Relaxed structures: SiS2

In SiS2, one Si atom in 9 was replaced by Cu, Zn or Se. All runs used one cell of 27 atoms, in which the atoms and the lattice relaxed.

Cu substituting for Si in SiS2 (P-3m1), 1 in 9, spin-polarized, relaxed in r2SCAN+D3(BJ) (VASP):
{"group": "R-3m", "cell": {"a": 9.814, "c": 17.374}, "sites": [["Cu", "3a", 0, 0, 0], ["S", "18h", 0.1043, 0.5522, 0.5912], ["S", "18h", 0.1108, 0.2215, 0.5908], ["S", "18h", 0.111, 0.2219, 0.2579], ["Si", "6c", 0, 0, 0.334], ["Si", "18f", 0, 0.3327, 0]]}

Cu substituting for Si in SiS2 (P-3m1), 1 in 9, spin-polarized, relaxed in rev-vdW-DF2 (VASP):
{"group": "R-3m", "cell": {"a": 9.875, "c": 17.228}, "sites": [["Cu", "3a", 0, 0, 0], ["S", "18h", 0.1044, 0.5522, 0.5895], ["S", "18h", 0.1108, 0.2216, 0.5892], ["S", "18h", 0.111, 0.2219, 0.2564], ["Si", "6c", 0, 0, 0.3341], ["Si", "18f", 0, 0.3328, 0]]}

Cu substituting for Si in SiS2 (P-3m1), 1 in 9, spin-polarized, relaxed in LDA (SIESTA):
{"group": "R-3m", "cell": {"a": 9.777, "c": 16.847}, "sites": [["Cu", "3a", 0, 0, 0], ["S", "18h", 0.1048, 0.5524, 0.5876], ["S", "18h", 0.1109, 0.2217, 0.5876], ["S", "18h", 0.111, 0.222, 0.2546], ["Si", "6c", 0, 0, 0.334], ["Si", "18f", 0, 0.3327, 0]]}

Zn substituting for Si in SiS2 (P-3m1), 1 in 9, relaxed in r2SCAN+D3(BJ) (VASP):
{"group": "R-3m", "cell": {"a": 9.838, "c": 17.473}, "sites": [["S", "18h", 0.0974, 0.5487, 0.5897], ["S", "18h", 0.1108, 0.2216, 0.5909], ["S", "18h", 0.1109, 0.2219, 0.2586], ["Si", "6c", 0, 0, 0.3344], ["Si", "18f", 0, 0.332, 0], ["Zn", "3a", 0, 0, 0]]}

Zn substituting for Si in SiS2 (P-3m1), 1 in 9, relaxed in rev-vdW-DF2 (VASP):
{"group": "R-3m", "cell": {"a": 9.891, "c": 17.392}, "sites": [["S", "18h", 0.0973, 0.5487, 0.5883], ["S", "18h", 0.1108, 0.2216, 0.5896], ["S", "18h", 0.111, 0.2219, 0.2573], ["Si", "6c", 0, 0, 0.3344], ["Si", "18f", 0, 0.3319, 0], ["Zn", "3a", 0, 0, 0]]}

Zn substituting for Si in SiS2 (P-3m1), 1 in 9, relaxed in HSE06+D3(BJ) (VASP):
{"group": "R-3m", "cell": {"a": 9.728, "c": 16.938}, "sites": [["S", "18h", 0.0964, 0.5482, 0.5873], ["S", "18h", 0.1108, 0.2217, 0.5891], ["S", "18h", 0.111, 0.222, 0.2567], ["Si", "6c", 0, 0, 0.3342], ["Si", "18f", 0, 0.3321, 0], ["Zn", "3a", 0, 0, 0]]}

Zn substituting for Si in SiS2 (P-3m1), 1 in 9, relaxed in LDA (SIESTA):
{"group": "R-3m", "cell": {"a": 9.792, "c": 17.039}, "sites": [["S", "18h", 0.0977, 0.5489, 0.5864], ["S", "18h", 0.1109, 0.2218, 0.5881], ["S", "18h", 0.111, 0.2221, 0.2557], ["Si", "6c", 0, 0, 0.3343], ["Si", "18f", 0, 0.3318, 0], ["Zn", "3a", 0, 0, 0]]}

Se substituting for Si in SiS2 (P-3m1), 1 in 9, relaxed in r2SCAN+D3(BJ) (VASP):
{"group": "R-3m", "cell": {"a": 9.907, "c": 17.572}, "sites": [["S", "18h", 0.0956, 0.5478, 0.5897], ["S", "18h", 0.1108, 0.2217, 0.5919], ["S", "18h", 0.111, 0.5555, 0.9261], ["Se", "3a", 0, 0, 0], ["Si", "6c", 0, 0, 0.3345], ["Si", "18f", 0, 0.3352, 0]]}

Se substituting for Si in SiS2 (P-3m1), 1 in 9, relaxed in rev-vdW-DF2 (VASP):
{"group": "R-3m", "cell": {"a": 9.963, "c": 17.505}, "sites": [["S", "18h", 0.095, 0.5475, 0.5883], ["S", "18h", 0.1108, 0.2217, 0.5907], ["S", "18h", 0.1109, 0.5554, 0.9248], ["Se", "3a", 0, 0, 0], ["Si", "6c", 0, 0, 0.3344], ["Si", "18f", 0, 0.3352, 0]]}

Se substituting for Si in SiS2 (P-3m1), 1 in 9, relaxed in HSE06+D3(BJ) (VASP):
{"group": "R-3m", "cell": {"a": 9.791, "c": 17.003}, "sites": [["S", "18h", 0.0965, 0.5483, 0.5878], ["S", "18h", 0.1109, 0.2217, 0.5901], ["S", "18h", 0.1109, 0.5554, 0.924], ["Se", "3a", 0, 0, 0], ["Si", "6c", 0, 0, 0.3341], ["Si", "18f", 0, 0.335, 0]]}

Se substituting for Si in SiS2 (P-3m1), 1 in 9, relaxed in LDA (SIESTA):
{"group": "R-3m", "cell": {"a": 9.884, "c": 17.187}, "sites": [["S", "18h", 0.093, 0.5465, 0.5866], ["S", "18h", 0.1108, 0.2215, 0.5894], ["S", "18h", 0.1109, 0.5554, 0.9234], ["Se", "3a", 0, 0, 0], ["Si", "6c", 0, 0, 0.3343], ["Si", "18f", 0, 0.3355, 0]]}
